Cd2FeO3Cl (P4/nmm)

This crystal was derived from Ca2FeO3Cl (P4/nmm) by replacing Ca by Cd.

VASP relaxed the cell in r2SCAN+D3(BJ), with PBE PAW potentials (O, Cl, Fe, Cd), a 520 eV cutoff, Gaussian smearing of 0.1 eV. A copy was also relaxed with rev-vdW-DF2 (VASP).

Computing times, on virtual CPUs of a shared Intel Xeon server
Method | k-points | One run
r2SCAN+D3(BJ) (VASP) | 9×9×3 | not given
r2SCAN+D3(BJ) (GPAW) | 9×9×3 | 9.4 min on 8 CPUs
rev-vdW-DF2 (VASP) | 9×9×3 | not given
SCAN (VASP) | 9×9×3 | not given
HSE06 (VASP) | 5×5×2 | not given
One run is the wall time to compute the 14-atom cell from scratch, at fixed geometry with those k-points, plus any analysis of its bands, orbitals and charges, which differs between methods.

A machine-learned potential finds that this structure, once disturbed, distorts and gains at least 95 meV per atom. r2SCAN+D3(BJ) tends to overstate a metal's moments. r2SCAN+D3(BJ) often misses the gap of magnetic compounds like this one. The density of states is a broadened average over interpolated bands, and can be 20% or more from the value at the Fermi level itself. The spins were started parallel, and another order may lie lower.

Property | Method and value
Formation energy (eV/atom) | r2SCAN+D3(BJ) gives −1.270, rev-vdW-DF2 gives −1.091
Spin moment per atom (μB) | r2SCAN+D3(BJ) gives 0.68, rev-vdW-DF2 gives 0.59
Volume per atom (Å³) | r2SCAN+D3(BJ) gives 13.76, rev-vdW-DF2 gives 14.02
Density of states within 0.4 eV of E_F (states/eV per atom) | r2SCAN+D3(BJ) gives 0.14, rev-vdW-DF2 gives 0.47

It has no band gap in r2SCAN+D3(BJ), and the states at the Fermi level are mainly Fe d.

The crystal is tetragonal, P4/nmm (No. 129, origin choice 1), with a = 3.820 Å, c = 13.202 Å. Its sites are O 4f (0, 0, 0.2339), 2c (1/2, 0, 0.0663); Cl 2c (1/2, 0, 0.4285); Cd 2c (0, 1/2, 0.3469), 2c (0, 1/2, 0.0961); Fe 2c (1/2, 0, 0.2073).